Relaxed structures: PdAgO2

One point defect at a time was put into PdAgO2: O vacancy (3-fold site); Ag-on-Pd antisite (6-fold site); Pd vacancy (4-fold site). The perfect cell has 24 atoms. Its lattice was held, and the atoms relaxed.

PdAgO2 (C2/m), relaxed in vdW-DF3-opt1 (Quantum ESPRESSO):
{"group": "C2/m", "cell": {"a": 12.905, "b": 3.035, "c": 6.168, "beta": 117.13}, "sites": [["Ag", "4i", 0.2275, 0, 0.6735], ["O", "4i", 0.0559, 0, 0.3643], ["O", "4i", 0.1092, 0.5, 0.028], ["Pd", "2a", 0, 0, 0], ["Pd", "2d", 0, 0.5, 0.5]]}

A neutral O vacancy (3-fold site) in PdAgO2 (C2/m), 24-atom cell, relaxed in r2SCAN (VASP):
23
Lattice="2.7543 0 -5.5235 6.5384 -4.5471 -0.0533 -6.5384 -4.5471 0.0533" pbc="T T T"
O 3.591 -7.578 -4.557
O 3.656 -4.507 -4.557
O 3.656 -1.556 -4.557
Ag 5.693 -4.497 -4.395
Ag -0.846 -6.113 -4.342
Ag -0.854 -3.031 -4.292
O 1.27 -6.071 -4.083
O 7.809 -4.539 -4.137
O 1.318 -3.031 -4.084
Pd 1.308 -7.578 -2.746
Pd 1.389 -4.538 -2.738
Pd 1.389 -1.525 -2.738
O 1.403 -6.08 -1.413
O -5.136 -4.53 -1.36
O 1.494 -3.031 -1.405
Ag 3.553 -6.062 -1.218
Ag -2.985 -4.548 -1.165
Ag 4.112 -3.031 -1.196
O -0.925 -4.555 -1.002
O -0.925 -1.508 -1.002
Pd -0.061 -9.041 -0.009
Pd -0.061 -6.116 -0.009
Pd -0.008 -3.031 -0.028

A neutral O vacancy (3-fold site) in PdAgO2 (C2/m), 24-atom cell, relaxed in PBEsol (VASP):
23
Lattice="2.7538 0 -5.5345 6.4657 -4.5261 -0.0891 -6.4657 -4.5261 0.0891" pbc="T T T"
O 3.59 -7.543 -4.585
O 3.659 -4.49 -4.587
O 3.659 -1.545 -4.587
Ag -0.787 -6.087 -4.352
Ag 5.679 -4.474 -4.441
Ag -0.8 -3.017 -4.315
O 7.773 -4.521 -4.164
O 1.308 -6.04 -4.075
O 1.349 -3.017 -4.078
Pd 1.312 -7.543 -2.755
Pd 1.384 -4.516 -2.744
Pd 1.384 -1.518 -2.744
O 1.365 -6.05 -1.433
O 1.459 -3.017 -1.424
O -5.1 -4.511 -1.344
Ag 3.494 -6.03 -1.213
Ag 4.057 -3.017 -1.155
Ag -2.971 -4.531 -1.124
O -0.927 -4.532 -0.99
O -0.927 -1.503 -0.99
Pd -0.066 -9 -0.012
Pd -0.066 -6.087 -0.012
Pd -0.009 -3.017 -0.029

A neutral Ag-on-Pd antisite (6-fold site) in PdAgO2 (C2/m), 24-atom cell, relaxed in r2SCAN (VASP):
{"group": "C2/m", "cell": {"a": 13.077, "b": 9.094, "c": 6.172, "beta": 116.97}, "sites": [["Ag", "2a", 0, 0, 0], ["Ag", "4i", 0.2309, 0, 0.7749], ["Ag", "8j", 0.2282, 0.3303, 0.7803], ["O", "4i", 0.0636, 0, 0.7323], ["O", "4i", 0.105, 0.5, 0.1834], ["O", "8j", 0.0579, 0.3349, 0.7446], ["O", "8j", 0.1083, 0.1712, 0.1856], ["Pd", "2d", 0, 0.5, 0.5], ["Pd", "4g", 0, 0.3347, 0], ["Pd", "4h", 0, 0.1674, 0.5]]}

A neutral Ag-on-Pd antisite (6-fold site) in PdAgO2 (C2/m), 24-atom cell, relaxed in PBEsol (VASP):
{"group": "C2/m", "cell": {"a": 12.933, "b": 9.052, "c": 6.182, "beta": 117.24}, "sites": [["Ag", "2a", 0, 0, 0], ["Ag", "4i", 0.2294, 0, 0.782], ["Ag", "8j", 0.2268, 0.3294, 0.7833], ["O", "4i", 0.0596, 0, 0.7315], ["O", "4i", 0.1068, 0.5, 0.1824], ["O", "8j", 0.0553, 0.3351, 0.7425], ["O", "8j", 0.1099, 0.1724, 0.1852], ["Pd", "2d", 0, 0.5, 0.5], ["Pd", "4g", 0, 0.3351, 0], ["Pd", "4h", 0, 0.1676, 0.5]]}

A neutral Ag-on-Pd antisite (6-fold site) in PdAgO2 (C2/m), 24-atom cell, relaxed in vdW-DF3-opt1 (Quantum ESPRESSO):
{"group": "C2/m", "cell": {"a": 12.905, "b": 9.106, "c": 6.168, "beta": 117.13}, "sites": [["Ag", "2a", 0, 0, 0], ["Ag", "4i", 0.2303, 0, 0.6855], ["Ag", "8j", 0.2277, 0.3298, 0.6775], ["O", "4i", 0.064, 0, 0.3881], ["O", "4i", 0.1081, 0.5, 0.0199], ["O", "8j", 0.0589, 0.3349, 0.3676], ["O", "8j", 0.1114, 0.1718, 0.0233], ["Pd", "2d", 0, 0.5, 0.5], ["Pd", "4g", 0, 0.3348, 0], ["Pd", "4h", 0, 0.1675, 0.5]]}

A neutral Pd vacancy (4-fold site) in PdAgO2 (C2/m), 24-atom cell, spin-polarized, relaxed in r2SCAN (VASP):
{"group": "C2/m", "cell": {"a": 13.077, "b": 9.094, "c": 6.172, "beta": 116.97}, "sites": [["Ag", "4i", 0.2285, 0, 0.7822], ["Ag", "8j", 0.227, 0.3357, 0.7894], ["O", "4i", 0.0542, 0, 0.7373], ["O", "4i", 0.1051, 0.5, 0.1783], ["O", "8j", 0.0597, 0.3268, 0.7501], ["O", "8j", 0.1074, 0.1647, 0.1815], ["Pd", "2a", 0, 0, 0], ["Pd", "4g", 0, 0.3316, 0], ["Pd", "4h", 0, 0.1743, 0.5]]}

A neutral Pd vacancy (4-fold site) in PdAgO2 (C2/m), 24-atom cell, spin-polarized, relaxed in PBEsol (VASP) (doubtful):
{"group": "C2/m", "cell": {"a": 12.933, "b": 9.052, "c": 6.182, "beta": 117.24}, "sites": [["Ag", "4i", 0.2266, 0, 0.7865], ["Ag", "8j", 0.2246, 0.3348, 0.7939], ["O", "4i", 0.0511, 0, 0.7346], ["O", "4i", 0.1068, 0.5, 0.1746], ["O", "8j", 0.0552, 0.3307, 0.7441], ["O", "8j", 0.1094, 0.1648, 0.1782], ["Pd", "2a", 0, 0, 0], ["Pd", "4g", 0, 0.3315, 0], ["Pd", "4h", 0, 0.174, 0.5]]}
